Crystal record: Ca2V2S3O3 (Fmm2)

This crystal was derived from CaTiO3 (I4/mcm) by replacing 50% of the O by S in an ordered pattern, then replacing Ti by V.

Method
We optimised the atoms and lattice with plane-wave PBEsol, keeping the symmetry. For comparison we relaxed it with the machine-learned potential PET-OMat-S.

Computing times, on virtual CPUs of a shared Intel Xeon server
Method | k-points | One run
PBEsol | 7×7×7 | 99 s on 2 CPUs
r2SCAN | 7×7×7 | 69 s on 6 CPUs
PET-OMat-S | n/a | under 1 s on 1 CPU
One run is the wall time to compute the 10-atom cell from scratch, at fixed geometry with those k-points, plus any analysis of its bands, orbitals and charges, which differs between methods.

A machine-learned potential finds that this structure, once disturbed, distorts and gains at least 5 meV per atom. The formation energy's elemental references include the S8 molecule. Bulk Ca2V2S3O3 was computed with parallel spins. At its relaxed geometry under PBEsol, the lower of two antiparallel starts ends about 30 meV per magnetic atom lower, so the moment, gap and stability given are not the ground state's. A review of the runs doubts the band gap from r2SCAN, as this method may have relaxed the cell to another structure than the given one.

Properties
Property | Method and value
Formation energy (eV/atom) | PBEsol gives −1.998
Spin moment per atom (μB) | PBEsol gives 0.19
Volume per atom (Å³) | PBEsol gives 14.79, PET-OMat-S gives 16.41

It has no band gap in PBEsol, and the states at the Fermi level are mainly V d. r2SCAN in a DFT program disagrees on the band gap, giving 0.28 eV.

Stability
At 0 K, PET-OMat-S finds it unstable, with imaginary vibration at the zone centre (down to 87i cm⁻¹).

Structure
The crystal is orthorhombic (Fmm2). Its primitive cell in JSON:
{"lattice_angstrom": [[0.0, 4.8721, -4.0091], [0.0, 4.8721, 4.0091], [3.7867, -4.8721, 0.0]], "species": ["S", "S", "S", "O", "O", "O", "Ca", "Ca", "V", "V"], "fractional": [[0.8414, 0.3414, 0.1828], [0.742, 0.742, 0.984], [0.242, 0.242, 0.984], [0.3071, 0.2017, 0.5088], [0.7017, 0.8071, 0.5088], [0.234, 0.734, 0.9679], [0.3061, 0.8061, 0.4836], [0.6774, 0.1774, 0.4836], [0.4559, 0.4924, 0.9483], [0.9924, 0.9559, 0.9483]]}